Relaxed structures: Ti3MoN2

The Ti and Mo atoms of Ti3MoN2 were arranged in different patterns on the sites that they share. All patterns used one cell of 12 atoms with 8 of these sites, and the atoms and the lattice relaxed.

Ti3MoN2 (C2), relaxed in PBE (Quantum ESPRESSO):
{"group": "C2", "cell": {"a": 5.907, "b": 8.633, "c": 4.163, "beta": 134.76}, "sites": [["Mo", "2a", 0, 0.2334, 0], ["N", "2a", 0, 0.9949, 0], ["N", "2b", 0, 0.2533, 0.5], ["Ti", "2a", 0, 0.7647, 0], ["Ti", "2b", 0, 0.0146, 0.5], ["Ti", "2b", 0, 0.4891, 0.5]]}
